Crystal record: ScAl2B2N5 (Imm2)

ScAl2B2N5 was derived from GaAl2B2N5 (Imm2; itself made from AlN by substitution) by replacing Ga by Sc.

Method
HSE06: hybrid DFT (our DFT code), gave the structure
r2SCAN: meta-GGA DFT (our DFT code), relaxed for itself
PET-OMat-S: machine-learned potential, relaxed for itself
SCAN: meta-GGA DFT (VASP), at the HSE06 geometry

Computing times, on virtual CPUs of a shared AMD EPYC server
Method | k-points | One run
HSE06 (our DFT code) | 8×8×8 | 57 s on 4 CPUs
r2SCAN (our DFT code) | 8×8×8 | 53 s on 1 CPU
SCAN (VASP) | 8×8×8 | not given
DSH (our DFT code) | 5×5×5 | 69 s on 1 CPU
HSE06+BSE (VASP) | 9×9×9 | not given
PET-OMat-S | n/a | under 1 s on 1 CPU
One run is the wall time to compute the 10-atom cell from scratch, at fixed geometry with those k-points, plus any analysis of its bands, orbitals and charges, which differs between methods. One run of DSH (our DFT code) leaves out the run for its permittivity. The time of a method with +BSE in its name includes its semilocal bands and screening, but not the run whose gap it borrows.

Structure
The crystal is orthorhombic (Imm2). Its primitive cell in extended XYZ format, in Å:
10
Lattice="-2.9022 0 0 0 0 -4.3292 1.4511 -7.1801 -2.1646" pbc="T T T"
B 0 -1.417 -4.31
B -1.451 -5.763 -2.146
N 0 -2.662 -3.305
N -1.451 -1.568 -0.859
N 0 0 -3.619
N 0 -5.612 -3.023
N -1.451 -4.518 -5.469
Al -1.451 -2.911 -2.146
Al 0 -4.269 -4.31
Sc -1.451 0 -2.198

Sc has 4 N at 2.03 to 2.06 Å; Al has 4 N at 1.86 to 1.90 Å; B has 4 N at 1.58 to 1.70 Å.

Stability
At 0 K, HSE06 finds no imaginary vibration at the zone centre.

Properties
Band gap (eV): HSE06 gives 2.95, r2SCAN gives 2.10, SCAN gives 2.09
Formation energy (eV/atom): HSE06 gives −1.058, r2SCAN gives −1.149, PET-OMat-S gives −1.038
Volume per atom (Å³): HSE06 gives 9.02, r2SCAN gives 9.09, PET-OMat-S gives 9.23
Bulk modulus (GPa): PET-OMat-S gives 214
Harmonic-mean electron mass (m_e): r2SCAN gives 0.465, SCAN gives 0.455
Harmonic-mean hole mass (m_e): r2SCAN gives 1.76, SCAN gives 1.77

In HSE06 the gap is indirect. Excitons were added by the Bethe-Salpeter equation (HSE06+BSE, in VASP), on r2SCAN bands moved rigidly to the gap of HSE06. In tests, such excitons' binding energies lay 10 to 90% above those of published calculations. The ions are held still. In a polar crystal their screening weakens the real binding, at times severalfold if it is well under 1 eV. The equation's k-mesh and limited bands can put its refractive index 5% off, or 10% near the absorption edge. HSE06's gap is often 1 to 3 eV too narrow in a wide-gap crystal, and about 1 eV in a thin film, which puts the excitons too low by as much, and an index up to 15% too high. In HSE06+BSE, the lowest direct exciton's binding energy is 0.49 eV and the mean refractive index at 589 nm is 2.37. The binding energy counts from the smallest direct gap, and that exciton is dark or weak.